Crystal record: Na2AcYTe3S (Pm)

Na2AcYTe3S was built from Na2AcYS4 (P2/m) by replacing 75% of the S by Te in an ordered pattern.

Structure relaxed by r2SCAN in our DFT code. Also run on that structure: the hybrid HSE06 (VASP). Relaxed separately: PBEsol (our DFT code).

Computing times, on virtual CPUs of a shared AMD EPYC server
Method | k-points | One run
r2SCAN (our DFT code) | 4×6×4 | 1.9 min on 1 CPU
PBEsol (our DFT code) | 4×6×4 | 1.7 min on 1 CPU
HSE06 (VASP) | 2×4×2 | not given
One run is the wall time to compute the 8-atom cell from scratch, at fixed geometry with those k-points, plus any analysis of its bands, orbitals and charges, which differs between methods. Semilocal runs correct the energies, forces and stresses of HSE06 (VASP) for a coarse k-mesh, and a single run's time leaves them out.

Spin-orbit coupling is left out of the properties listed below, though the crystal holds Ac and Te. The formation energy's elemental references include the S8 molecule. The HSE06 k-mesh is coarse, which can put its gap about 0.05 eV off.

Property | r2SCAN | HSE06 | PBEsol
Band gap (eV) | 1.81 | 2.16 | 1.30
Formation energy (eV/atom) | −1.707 | n/a | −1.421
Volume per atom (Å³) | 32.83 | n/a | 31.49
Mean static permittivity | 13.7 | n/a | 15.5
Bulk modulus (GPa) | n/a | n/a | 25
Harmonic-mean electron mass (m_e) | 0.517 | 0.481 | 0.468

In r2SCAN the gap is indirect; the valence edge is mainly Te p; the conduction edge is mainly Y d and Ac d.

At 0 K, r2SCAN finds no imaginary vibration at the zone centre. Its r2SCAN energy of mixing from Na2AcYS4 and Na2AcYTe4 in the P2/m structure is +36 meV/atom.

The crystal is monoclinic (Pm). Its primitive cell in JSON:
{"lattice_angstrom": [[7.8039, 0.0, 0.2692], [0.0, 4.4955, 0.0], [-2.4448, 0.0, 7.401]], "species": ["Na", "Na", "Te", "Te", "Te", "S", "Y", "Ac"], "fractional": [[0.9821, 0.0, 0.0171], [0.0339, 0.5, 0.5287], [0.2695, 0.0, 0.7728], [0.2456, 0.5, 0.24], [0.7588, 0.5, 0.756], [0.6853, 0.0, 0.193], [0.5118, 0.5, 0.0065], [0.513, 0.0, 0.4859]]}